Relaxed structures: KNaMg2P2

In KNaMg2P2, one P atom in 8 (site 2 of 2) was replaced by As or Te. All runs used one cell of 24 atoms, in which the atoms and the lattice relaxed.

KNaMg2P2 (P4mm), relaxed in LDA (our DFT code):
{"group": "P4mm", "cell": {"a": 4.306, "c": 7.109}, "sites": [["K", "1a", 0, 0, 0.9988], ["Mg", "2c", 0, 0.5, 0.6316], ["Na", "1b", 0.5, 0.5, 0.2726], ["P", "1a", 0, 0, 0.4326], ["P", "1b", 0.5, 0.5, 0.8334]]}

KNaMg2P2 (P4mm), relaxed in r2SCAN+D4 (our DFT code):
{"group": "P4mm", "cell": {"a": 4.371, "c": 7.254}, "sites": [["K", "1a", 0, 0, 0], ["Mg", "2c", 0, 0.5, 0.6309], ["Na", "1b", 0.5, 0.5, 0.2758], ["P", "1a", 0, 0, 0.4355], ["P", "1b", 0.5, 0.5, 0.8276]]}

As substituting for P (site 2 of 2) in KNaMg2P2 (P4mm), 1 in 8, relaxed in r2SCAN (our DFT code):
{"group": "I4mm", "cell": {"a": 8.792, "c": 14.605}, "sites": [["As", "2a", 0, 0, 0.3313], ["K", "8c", 0.2477, 0.2477, 0.7499], ["Mg", "8d", 0, 0.2499, 0.9353], ["Mg", "8d", 0, 0.2521, 0.435], ["Na", "2a", 0, 0, 0.1113], ["Na", "2a", 0, 0, 0.6094], ["Na", "4b", 0, 0.5, 0.1122], ["P", "2a", 0, 0, 0.8382], ["P", "4b", 0, 0.5, 0.3376], ["P", "8c", 0.2497, 0.2497, 0.532]]}

As substituting for P (site 2 of 2) in KNaMg2P2 (P4mm), 1 in 8, relaxed in PBEsol (VASP):
{"group": "I4mm", "cell": {"a": 8.747, "c": 14.549}, "sites": [["As", "2a", 0, 0, 0.3297], ["K", "8c", 0.2476, 0.2476, 0.7502], ["Mg", "8d", 0, 0.25, 0.9352], ["Mg", "8d", 0, 0.2522, 0.4351], ["Na", "2a", 0, 0, 0.1111], ["Na", "2a", 0, 0, 0.6096], ["Na", "4b", 0, 0.5, 0.1124], ["P", "2a", 0, 0, 0.8367], ["P", "4b", 0, 0.5, 0.3361], ["P", "8c", 0.2498, 0.2498, 0.5332]]}

As substituting for P (site 2 of 2) in KNaMg2P2 (P4mm), 1 in 8, relaxed in LDA (our DFT code):
{"group": "I4mm", "cell": {"a": 8.64, "c": 14.259}, "sites": [["As", "2a", 0, 0, 0.3283], ["K", "8c", 0.248, 0.248, 0.7505], ["Mg", "8d", 0, 0.25, 0.9346], ["Mg", "8d", 0, 0.2521, 0.4349], ["Na", "2a", 0, 0, 0.1121], ["Na", "2a", 0, 0, 0.6124], ["Na", "4b", 0, 0.5, 0.1146], ["P", "2a", 0, 0, 0.8344], ["P", "4b", 0, 0.5, 0.334], ["P", "8c", 0.25, 0.25, 0.5337]]}

As substituting for P (site 2 of 2) in KNaMg2P2 (P4mm), 1 in 8, relaxed in r2SCAN+D4 (our DFT code):
{"group": "I4mm", "cell": {"a": 8.769, "c": 14.547}, "sites": [["As", "2a", 0, 0, 0.3308], ["K", "8c", 0.2477, 0.2477, 0.7499], ["Mg", "8d", 0, 0.25, 0.9351], ["Mg", "8d", 0, 0.2521, 0.435], ["Na", "2a", 0, 0, 0.1116], ["Na", "2a", 0, 0, 0.6102], ["Na", "4b", 0, 0.5, 0.1129], ["P", "2a", 0, 0, 0.8376], ["P", "4b", 0, 0.5, 0.337], ["P", "8c", 0.2498, 0.2498, 0.5322]]}

Te substituting for P (site 2 of 2) in KNaMg2P2 (P4mm), 1 in 8, spin-polarized, relaxed in r2SCAN (our DFT code):
{"group": "I4mm", "cell": {"a": 8.878, "c": 14.802}, "sites": [["K", "8c", 0.2401, 0.2401, 0.7477], ["Mg", "8d", 0, 0.2492, 0.9356], ["Mg", "8d", 0, 0.2658, 0.4427], ["Na", "2a", 0, 0, 0.1005], ["Na", "2a", 0, 0, 0.6053], ["Na", "4b", 0, 0.5, 0.117], ["P", "2a", 0, 0, 0.8396], ["P", "4b", 0, 0.5, 0.3368], ["P", "8c", 0.2499, 0.2499, 0.5303], ["Te", "2a", 0, 0, 0.3203]]}

Te substituting for P (site 2 of 2) in KNaMg2P2 (P4mm), 1 in 8, spin-polarized, relaxed in PBEsol (VASP):
{"group": "I4mm", "cell": {"a": 8.838, "c": 14.723}, "sites": [["K", "8c", 0.2404, 0.2404, 0.748], ["Mg", "8d", 0, 0.249, 0.9352], ["Mg", "8d", 0, 0.2655, 0.4426], ["Na", "2a", 0, 0, 0.1005], ["Na", "2a", 0, 0, 0.6064], ["Na", "4b", 0, 0.5, 0.1173], ["P", "2a", 0, 0, 0.8374], ["P", "4b", 0, 0.5, 0.3355], ["P", "8c", 0.2498, 0.2498, 0.0315], ["Te", "2a", 0, 0, 0.3199]]}

Te substituting for P (site 2 of 2) in KNaMg2P2 (P4mm), 1 in 8, spin-polarized, relaxed in LDA (our DFT code) (doubtful):
{"group": "I4mm", "cell": {"a": 8.717, "c": 14.438}, "sites": [["K", "8c", 0.2409, 0.2409, 0.7484], ["Mg", "8d", 0, 0.2493, 0.9347], ["Mg", "8d", 0, 0.2661, 0.4427], ["Na", "2a", 0, 0, 0.1008], ["Na", "2a", 0, 0, 0.6088], ["Na", "4b", 0, 0.5, 0.1186], ["P", "2a", 0, 0, 0.8352], ["P", "4b", 0, 0.5, 0.333], ["P", "8c", 0.2494, 0.2494, 0.0322], ["Te", "2a", 0, 0, 0.3189]]}

Te substituting for P (site 2 of 2) in KNaMg2P2 (P4mm), 1 in 8, spin-polarized, relaxed in r2SCAN+D4 (our DFT code):
{"group": "I4mm", "cell": {"a": 8.854, "c": 14.738}, "sites": [["K", "8c", 0.2403, 0.2403, 0.7476], ["Mg", "8d", 0, 0.2493, 0.9354], ["Mg", "8d", 0, 0.2656, 0.4428], ["Na", "2a", 0, 0, 0.1005], ["Na", "2a", 0, 0, 0.6065], ["Na", "4b", 0, 0.5, 0.1175], ["P", "2a", 0, 0, 0.8388], ["P", "4b", 0, 0.5, 0.3362], ["P", "8c", 0.2499, 0.2499, 0.0307], ["Te", "2a", 0, 0, 0.3199]]}
